TiNb5Ta2C6 (Amm2)

TiNb5Ta2C6 was modelled from Ti3VC3 (Cmcm) by replacing V by Ta, then replacing 83.3% of the Ti by Nb in an ordered pattern.

How was it computed?
The geometry is from r2SCAN (our DFT code, 500 eV cutoff) under symmetry constraints. Values from the hybrid HSE06 (our DFT code) and PBEsol (our DFT code) follow a separate relaxation.

Computing times, on virtual CPUs of a shared AMD EPYC server
Method | k-points | One run
r2SCAN (our DFT code) | 5×5×7 | 1.8 min on 1 CPU
PBEsol (our DFT code) | 5×5×7 | 48 s on 1 CPU
r2SCAN+SOC (our DFT code) | 5×5×7 | 2.2 min on 2 CPUs
MS0 (VASP) | 5×5×7 | not given
HSE06 (our DFT code) | 5×5×7 | 1.9 min on 6 CPUs
HSEsol (our DFT code) | 5×5×7 | 2.1 min on 6 CPUs
One run is the wall time to compute the 14-atom cell from scratch, at fixed geometry with those k-points, plus any analysis of its bands, orbitals and charges, which differs between methods.

The formation energy's elemental references include diamond-cubic C. HSE06 tends to make a metal's bands too wide and its moments too large, so a GGA is often nearer to measurement. The density of states is a broadened average over interpolated bands, and can be 20% or more from the value at the Fermi level itself.

Where are the atoms?
Orthorhombic, Amm2 (No. 38), with a = 4.459 Å, b = 8.861 Å, c = 8.777 Å
C 2a (0, 0, 0.125), 2b (1/2, 0, 0.872), 4d (0, 0.251, 0.375), 4e (1/2, 0.253, 0.125)
Ti 2a (0, 0, 0.883)
Nb 2b (1/2, 0, 0.122), 4d (0, 0.241, 0.127), 4e (1/2, 0.260, 0.373)
Ta 2a (0, 0, 0.382), 2b (1/2, 0, 0.618)

What does the calculation predict?
Formation energy (eV/atom): r2SCAN gives −0.701, HSE06 gives −0.720, PBEsol gives −0.647
Volume per atom (Å³): r2SCAN gives 12.39, HSE06 gives 12.20, PBEsol gives 12.14
Density of states within 0.4 eV of E_F (states/eV per atom): r2SCAN gives 0.42, HSE06 gives 0.35, PBEsol gives 0.45

It has no band gap in r2SCAN, and the states at the Fermi level are mainly Nb d and Ta d. It has none in HSE06 or HSEsol either.

What is known of its stability?
At 0 K, the machine-learned potential PET-OMAD-S finds no imaginary vibration in a supercell of 28 atoms. Its r2SCAN energy of mixing from Ti3TaC3 and Nb3TaC3 in the Cmcm structure is −8 meV/atom.